Crystal record: Li7Nb12S24 (P-1)

Li7Nb12S24 was modelled from Li7Nb12O24 (P-1) by replacing O by S.

PBEsol: plane-wave DFT, gave the structure
HSE06: hybrid DFT, relaxed for itself

Computing times, on virtual CPUs of a shared AMD EPYC server
Method | k-points | One run
PBEsol | 6×4×3 | 94 s on 4 CPUs
r2SCAN | 6×4×3 | 3.3 min on 4 CPUs
HSE06 | 6×4×3 | 2.2 min on 16 CPUs
One run is the wall time to compute the 43-atom cell from scratch, at fixed geometry with those k-points, plus any analysis of its bands, orbitals and charges, which differs between methods.

The formation energy's elemental references include the S8 molecule. HSE06 tends to make a metal's bands too wide and its moments too large, so a GGA is often nearer to measurement. The density of states is a broadened average over interpolated bands, and can be 20% or more from the value at the Fermi level itself.

data_Li7Nb12S24
_symmetry_space_group_name_H-M 'P-1'
_symmetry_Int_Tables_number 2
_cell_length_a 5.752
_cell_length_b 9.984
_cell_length_c 13.261
_cell_angle_alpha 97.21
_cell_angle_beta 102.42
_cell_angle_gamma 90
loop_
_atom_site_label
_atom_site_fract_x
_atom_site_fract_y
_atom_site_fract_z
Li1 0.7489 0.5835 0.0006
Li2 0.0002 0.6667 0.5002
Li3 0 0 0.5
Li4 0.2511 0.0833 0.9994
S1 0.6471 0.4379 0.1296
S2 0.2327 0.5215 0.629
S3 0.1485 0.6051 0.1284
S4 0.2668 0.645 0.3702
S5 0.1472 0.2714 0.1283
S6 0.267 0.3117 0.3701
S7 0.3541 0.2284 0.8704
S8 0.2326 0.1882 0.629
S9 0.7673 0.1451 0.371
S10 0.6471 0.1053 0.1296
S11 0.1485 0.9377 0.1284
S12 0.7332 0.0216 0.6298
Nb1 0.042 0.4581 0.2495
Nb2 0.5401 0.2918 0.2507
Nb3 0.5396 0.6253 0.2508
Nb4 0.042 0.1251 0.2495
Nb5 0.0426 0.7916 0.2496
Nb6 0.4604 0.0417 0.7492

At 0 K, PBEsol finds no imaginary vibration at the zone centre.

Property | PBEsol | HSE06
Formation energy (eV/atom) | −1.344 | −1.393
Volume per atom (Å³) | 17.15 | 17.56
Bulk modulus (GPa) | 61 | n/a
Density of states within 0.4 eV of E_F (states/eV per atom) | 0.38 | 0.29

It has no band gap in PBEsol, and the states at the Fermi level are mainly Nb d. It has none in HSE06 either.